Trigonal Y6Cr2PtAu9 from first principles

The starting structure is that of Y3MnAu5 (R-3), with Mn replaced by Cr, and the Au on one of its sites replaced by Pt.

VASP relaxed the atoms and the lattice in PBE, with PBE PAW potentials (Cr_pv, Y_sv, Pt, Au), a 520 eV cutoff, Gaussian smearing of 0.1 eV and 4×4×4 k-points along the computed cell's own vectors. The spins are collinear and spin–orbit coupling is left out, so no moment has an orbital part. An atom's moment is the part within a sphere round it, so the atoms' moments needn't add up to the cell's. In a test, such moments on V to Ni lay typically 0.2 to 0.4 μB from measured ordered moments. In a test, a search of spin orders like the one below ended with antiparallel spins for three in four known antiferromagnets, and with parallel ones for seven in eight ferromagnets.

Computing times, on virtual CPUs of a shared Intel Xeon server
Method | k-points | Work | Runs | Total CPU time
PBE (VASP) | 4×4×4 | 1 cell of 18 atoms, relaxed | 6 | 4.3 h
A total includes any relaxation, mostly from another method's geometry, and further runs for band edges, spin states, other properties or references, whose cells and meshes can differ.

The PBE formation energy is against the pure elements, each relaxed by the same method, and has no fitted corrections. In a test on known compounds, such values lay typically 0.05 eV per atom from measured enthalpies, and over 0.18 in one case of ten. It doesn't show whether the crystal is stable against other compounds.

The crystal is trigonal (R-3). Its 18-atom cell in POSCAR format:
Y6Cr2PtAu9
1.0
4.2509 2.4542 6.0913
-4.2509 2.4542 6.0913
0 -4.9085 6.0913
Cr Y Pt Au
2 6 1 9
Direct
0.6519 0.6519 0.6519
0.3481 0.3481 0.3481
0.8831 0.1972 0.6177
0.6177 0.8831 0.1972
0.1972 0.6177 0.8831
0.1169 0.8028 0.3823
0.3823 0.1169 0.8028
0.8028 0.3823 0.1169
0.5 0.5 0.5
0 0 0
0.8022 0.8022 0.8022
0.1978 0.1978 0.1978
0.9475 0.5535 0.3125
0.3125 0.9475 0.5535
0.5535 0.3125 0.9475
0.0525 0.4465 0.6875
0.6875 0.0525 0.4465
0.4465 0.6875 0.0525

Spin moments in μB, in the same order of atoms:
PBE: 3.56 3.56 −0.03 −0.03 −0.03 −0.03 −0.03 −0.03 0.06 0.02 0.01 0.01 0.02 0.02 0.02 0.02 0.02 0.02

Net spin moment of the 18-atom cell: PBE gives 7.74 μB
Formation energy: PBE gives −0.695 eV/atom
Volume: PBE gives 21.18 Å³ per atom

In PBE the state given has parallel spins, and no gap or one of under 0.1 eV. Its spins started with sizes of 3 μB on Cr. The crystal was first relaxed from a start with parallel spins, and one other pattern of signs was then tried at that geometry. The first state is the one given. The other had antiparallel spins that cancel, and lay 1 meV per atom of Cr above it. So small a difference leaves the true order open. The relaxation kept the symmetry of the atoms and their starting spins. Any distortions of under 0.02 Å were then averaged out.